Relaxed structures: Ag2MoO4

In Ag2MoO4, a fraction x of the Mo atoms was replaced by W. Every composition used one cell of 14 atoms with 2 of these sites, and the atoms and the lattice relaxed.

Ag4MoWO8 (F-43m), unstable to distortion according to a learned potential, relaxed in PBEsol (Quantum ESPRESSO):
{"group": "F-43m", "cell": {"a": 9.245}, "sites": [["Ag", "16e", 0.1232, 0.1232, 0.3768], ["Mo", "4d", 0.25, 0.25, 0.75], ["O", "16e", 0.1123, 0.1123, 0.1123], ["O", "16e", 0.1388, 0.1388, 0.6388], ["W", "4a", 0, 0, 0]]}

Ag4MoWO8 (F-43m), unstable to distortion according to a learned potential, relaxed in r2SCAN (VASP):
{"group": "F-43m", "cell": {"a": 9.325}, "sites": [["Ag", "16e", 0.1237, 0.1237, 0.3763], ["Mo", "4d", 0.25, 0.25, 0.75], ["O", "16e", 0.1113, 0.1113, 0.1113], ["O", "16e", 0.1397, 0.1397, 0.6397], ["W", "4a", 0, 0, 0]]}

Ag4MoWO8 (F-43m), unstable to distortion according to a learned potential, relaxed in SCAN+rVV10 (VASP):
{"group": "F-43m", "cell": {"a": 9.258}, "sites": [["Ag", "16e", 0.1241, 0.1241, 0.3759], ["Mo", "4d", 0.25, 0.25, 0.75], ["O", "16e", 0.1117, 0.1117, 0.1117], ["O", "16e", 0.139, 0.139, 0.639], ["W", "4a", 0, 0, 0]]}

Ag2WO4 (Fd-3m), unstable to distortion according to a learned potential, relaxed in HSE06 (VASP):
{"group": "Fd-3m", "origin": 2, "cell": {"a": 9.437}, "sites": [["Ag", "16c", 0, 0, 0], ["O", "32e", 0.0158, 0.0158, 0.7342], ["W", "8b", 0.125, 0.125, 0.625]]}

Ag2WO4 (Fd-3m), unstable to distortion according to a learned potential, relaxed in r2SCAN (VASP):
{"group": "Fd-3m", "origin": 2, "cell": {"a": 9.352}, "sites": [["Ag", "16c", 0, 0, 0], ["O", "32e", 0.0141, 0.0141, 0.7359], ["W", "8b", 0.125, 0.125, 0.625]]}

Ag2WO4 (Fd-3m), unstable to distortion according to a learned potential, relaxed in SCAN+rVV10 (VASP):
{"group": "Fd-3m", "origin": 2, "cell": {"a": 9.285}, "sites": [["Ag", "16c", 0, 0, 0], ["O", "32e", 0.0136, 0.0136, 0.7364], ["W", "8b", 0.125, 0.125, 0.625]]}
